Relaxed structures: IrCuAl2

The amount of Zn in IrCuAl2 was varied, by putting it in place of one Al atom in cells of 32, 16 and 8 atoms. In each cell the atoms and the lattice relaxed.

IrCuAl2 (P4/mmm), relaxed in r2SCAN (VASP):
{"group": "P4/mmm", "cell": {"a": 2.965, "c": 5.996}, "sites": [["Al", "2h", 0.5, 0.5, 0.2459], ["Cu", "1a", 0, 0, 0], ["Ir", "1b", 0, 0, 0.5]]}

IrCuAl2 (P4/mmm), relaxed in PBE (GPAW):
{"group": "P4/mmm", "cell": {"a": 2.993, "c": 6.066}, "sites": [["Al", "2h", 0.5, 0.5, 0.2471], ["Cu", "1a", 0, 0, 0], ["Ir", "1b", 0, 0, 0.5]]}

IrCuAl2 (P4/mmm), relaxed in SCAN (VASP):
{"group": "P4/mmm", "cell": {"a": 2.925, "c": 6.009}, "sites": [["Al", "2h", 0.5, 0.5, 0.2478], ["Cu", "1a", 0, 0, 0], ["Ir", "1b", 0, 0, 0.5]]}

Zn substituting for Al in IrCuAl2 (P4/mmm), 6.25% Zn, relaxed in r2SCAN (VASP):
{"group": "I4mm", "cell": {"a": 8.401, "c": 11.949}, "sites": [["Al", "2a", 0, 0, 0.3776], ["Al", "2a", 0, 0, 0.6211], ["Al", "2a", 0, 0, 0.8759], ["Al", "4b", 0, 0.5, 0.1245], ["Al", "4b", 0, 0.5, 0.3756], ["Al", "8c", 0.2476, 0.2476, 0.124], ["Al", "8c", 0.2493, 0.2493, 0.8771], ["Cu", "8d", 0, 0.2526, 0.999], ["Cu", "8d", 0, 0.2528, 0.5008], ["Ir", "8d", 0, 0.249, 0.7484], ["Ir", "8d", 0, 0.251, 0.2534], ["Zn", "2a", 0, 0, 0.1147]]}

Zn substituting for Al in IrCuAl2 (P4/mmm), 6.25% Zn, relaxed in PBEsol (VASP):
{"group": "I4mm", "cell": {"a": 8.392, "c": 11.947}, "sites": [["Al", "2a", 0, 0, 0.3778], ["Al", "2a", 0, 0, 0.6208], ["Al", "2a", 0, 0, 0.876], ["Al", "4b", 0, 0.5, 0.1245], ["Al", "4b", 0, 0.5, 0.3756], ["Al", "8c", 0.2473, 0.2473, 0.124], ["Al", "8c", 0.2491, 0.2491, 0.8771], ["Cu", "8d", 0, 0.2522, 0.9991], ["Cu", "8d", 0, 0.2531, 0.5008], ["Ir", "8d", 0, 0.2489, 0.748], ["Ir", "8d", 0, 0.2508, 0.2536], ["Zn", "2a", 0, 0, 0.1153]]}

Zn substituting for Al in IrCuAl2 (P4/mmm), 12.5% Zn, relaxed in r2SCAN (VASP):
{"group": "I4mm", "cell": {"a": 5.955, "c": 11.882}, "sites": [["Al", "2a", 0, 0, 0.1261], ["Al", "2a", 0, 0, 0.6248], ["Al", "2a", 0, 0, 0.8755], ["Al", "4b", 0, 0.5, 0.1273], ["Al", "4b", 0, 0.5, 0.3748], ["Cu", "8c", 0.2452, 0.2452, 0.7499], ["Ir", "8c", 0.2495, 0.2495, 0.0018], ["Zn", "2a", 0, 0, 0.3625]]}

Zn substituting for Al in IrCuAl2 (P4/mmm), 12.5% Zn, relaxed in PBEsol (VASP):
{"group": "I4mm", "cell": {"a": 5.947, "c": 11.871}, "sites": [["Al", "2a", 0, 0, 0.1264], ["Al", "2a", 0, 0, 0.6249], ["Al", "2a", 0, 0, 0.8754], ["Al", "4b", 0, 0.5, 0.1274], ["Al", "4b", 0, 0.5, 0.3746], ["Cu", "8c", 0.2454, 0.2454, 0.75], ["Ir", "8c", 0.2497, 0.2497, 0.0016], ["Zn", "2a", 0, 0, 0.3628]]}

Zn substituting for Al in IrCuAl2 (P4/mmm), 25% Zn, relaxed in r2SCAN (VASP):
8
Lattice="0 0 4.211 0 -4.211 0 5.9434 2.1055 -2.1055" pbc="T T T"
Zn 1.376 -2.106 0
Al 4.45 -2.106 0
Ir 3.013 0 0
Cu 5.941 0 0
Ir 3.013 -2.106 2.106
Cu 5.941 -2.106 2.106
Al 1.506 0 2.106
Al 4.479 0 2.106

Zn substituting for Al in IrCuAl2 (P4/mmm), 25% Zn, relaxed in PBEsol (VASP):
8
Lattice="0 0 4.2088 0 -4.2088 0 5.9191 2.1044 -2.1044" pbc="T T T"
Zn 1.372 -2.104 0
Al 4.432 -2.104 0
Cu 0.001 0 0
Ir 2.997 0 0
Cu 0.001 -2.104 2.104
Ir 2.997 -2.104 2.104
Al 1.493 0 2.104
Al 4.465 0 2.104

Zn substituting for Al in IrCuAl2 (P4/mmm), 25% Zn, relaxed in PBE (GPAW):
8
Lattice="0 0 4.247 0 -4.247 0 6.025 2.1235 -2.1235" pbc="T T T"
Zn 1.407 -2.123 0
Al 4.502 -2.123 0
Ir 3.054 0 0
Cu 6.021 0 0
Ir 3.054 -2.123 2.123
Cu 6.021 -2.123 2.123
Al 1.532 0 2.123
Al 4.535 0 2.123

Zn substituting for Al in IrCuAl2 (P4/mmm), 25% Zn, relaxed in SCAN (VASP):
8
Lattice="0 0 4.1533 0 -4.1533 0 5.9533 2.0766 -2.0766" pbc="T T T"
Zn 1.38 -2.077 0
Al 4.453 -2.077 0
Ir 3.018 0 0
Cu 5.944 0 0
Ir 3.018 -2.077 2.077
Cu 5.944 -2.077 2.077
Al 1.526 0 2.077
Al 4.482 0 2.077
